Relaxed structures: MgZnO2

The outermost plane of Zn on both faces of a (001) film of MgZnO2 was replaced by Cu, Cd or Sn. The film has 16 atoms in its cell. They relaxed, at the in-plane lattice that an earlier step gave it.

A (001) film of MgZnO2, about 12 Å thick ({110} on the underlying cubic axes), relaxed in PBEsol (VASP):
16
Lattice="3.008 0 0 0 4.2406 0 0 0 23.4573" pbc="T T F"
Zn 0 0 6.6
O 0 2.12 6.565
Mg 1.504 2.12 7.901
O 1.504 0 8.004
Mg 0 0 9.52
O 0 2.12 9.455
O 1.504 0 10.952
Zn 1.504 2.12 10.952
Zn 0 0 12.505
O 0 2.12 12.505
Mg 1.504 2.12 13.937
O 1.504 0 14.003
O 0 2.12 15.453
Mg 0 0 15.556
O 1.504 0 16.892
Zn 1.504 2.12 16.857

A (001) film of MgZnO2, about 12 Å thick ({110} on the underlying cubic axes), relaxed in LDA (SIESTA):
16
Lattice="3.008 0 0 0 4.2406 0 0 0 23.4573" pbc="T T F"
Zn 0 0 6.707
O 0 2.12 6.65
Mg 1.504 2.12 7.957
O 1.504 0 8.06
O 0 2.12 9.51
Mg 0 0 9.573
O 1.504 0 10.983
Zn 1.504 2.12 10.968
Zn 0 0 12.489
O 0 2.12 12.475
O 1.504 0 13.948
Mg 1.504 2.12 13.884
O 0 2.12 15.397
Mg 0 0 15.5
O 1.504 0 16.807
Zn 1.504 2.12 16.75

A (001) film of MgZnO2, about 12 Å thick ({110} on the underlying cubic axes), with Cu for the outermost Zn, spin-polarized, relaxed in PBEsol (VASP):
16
Lattice="3.008 0 0 0 4.2406 0 0 0 23.3272" pbc="T T F"
O 0 2.12 6.532
Cu 0 0 6.568
Mg 1.504 2.12 7.836
O 1.504 0 7.932
Mg 0 0 9.448
O 0 2.12 9.4
O 1.504 0 10.882
Zn 1.504 2.12 10.889
Zn 0 0 12.438
O 0 2.12 12.445
O 1.504 0 13.928
Mg 1.504 2.12 13.879
O 0 2.12 15.395
Mg 0 0 15.491
O 1.504 0 16.795
Cu 1.504 2.12 16.759

A (001) film of MgZnO2, about 12 Å thick ({110} on the underlying cubic axes), with Cu for the outermost Zn, spin-polarized, relaxed in LDA (SIESTA) (doubtful):
16
Lattice="3.008 0 0 0 4.2406 0 0 0 23.3272" pbc="T T F"
O 0 2.12 6.622
Cu 0 0 6.663
Mg 1.504 2.12 7.905
O 1.504 0 7.993
Mg 0 0 9.493
O 0 2.12 9.456
O 1.504 0 10.911
Zn 1.504 2.12 10.91
Zn 0 0 12.417
O 0 2.12 12.416
Mg 1.504 2.12 13.834
O 1.504 0 13.871
O 0 2.12 15.334
Mg 0 0 15.422
O 1.504 0 16.705
Cu 1.504 2.12 16.665

A (001) film of MgZnO2, about 12 Å thick ({110} on the underlying cubic axes), with Cd for the outermost Zn, relaxed in PBEsol (VASP):
16
Lattice="3.008 0 0 0 4.2406 0 0 0 23.3272" pbc="T T F"
Cd 0 0 6.224
O 0 2.12 6.439
Mg 1.504 2.12 7.889
O 1.504 0 7.988
Mg 0 0 9.434
O 0 2.12 9.379
O 1.504 0 10.895
Zn 1.504 2.12 10.898
Zn 0 0 12.43
O 0 2.12 12.432
O 1.504 0 13.948
Mg 1.504 2.12 13.893
O 0 2.12 15.339
Mg 0 0 15.438
O 1.504 0 16.889
Cd 1.504 2.12 17.103

A (001) film of MgZnO2, about 12 Å thick ({110} on the underlying cubic axes), with Cd for the outermost Zn, relaxed in LDA (SIESTA):
16
Lattice="3.008 0 0 0 4.2406 0 0 0 23.3272" pbc="T T F"
Cd 0 0 6.33
O 0 2.12 6.531
O 1.504 0 8.049
Mg 1.504 2.12 7.953
O 0 2.12 9.436
Mg 0 0 9.484
O 1.504 0 10.924
Zn 1.504 2.12 10.916
Zn 0 0 12.411
O 0 2.12 12.403
Mg 1.504 2.12 13.843
O 1.504 0 13.891
O 0 2.12 15.279
Mg 0 0 15.374
O 1.504 0 16.796
Cd 1.504 2.12 16.997

A (001) film of MgZnO2, about 12 Å thick ({110} on the underlying cubic axes), with Sn for the outermost Zn, relaxed in PBEsol (VASP):
16
Lattice="3.008 0 0 0 4.2406 0 0 0 23.3272" pbc="T T F"
Sn 0 0 6.036
O 0 2.12 6.584
O 1.504 0 7.895
Mg 1.504 2.12 7.918
Mg 0 0 9.415
O 0 2.12 9.411
O 1.504 0 10.867
Zn 1.504 2.12 10.916
Zn 0 0 12.411
O 0 2.12 12.46
O 1.504 0 13.916
Mg 1.504 2.12 13.912
Mg 0 0 15.409
O 0 2.12 15.432
O 1.504 0 16.743
Sn 1.504 2.12 17.291

A (001) film of MgZnO2, about 12 Å thick ({110} on the underlying cubic axes), with Sn for the outermost Zn, relaxed in LDA (SIESTA):
16
Lattice="3.008 0 0 0 4.2406 0 0 0 23.3272" pbc="T T F"
Sn 0 0 6.106
O 0 2.12 6.667
O 1.504 0 7.956
Mg 1.504 2.12 7.987
Mg 0 0 9.462
O 0 2.12 9.469
O 1.504 0 10.896
Zn 1.504 2.12 10.937
Zn 0 0 12.39
O 0 2.12 12.431
O 1.504 0 13.858
Mg 1.504 2.12 13.865
Mg 0 0 15.34
O 0 2.12 15.371
O 1.504 0 16.661
Sn 1.504 2.12 17.221
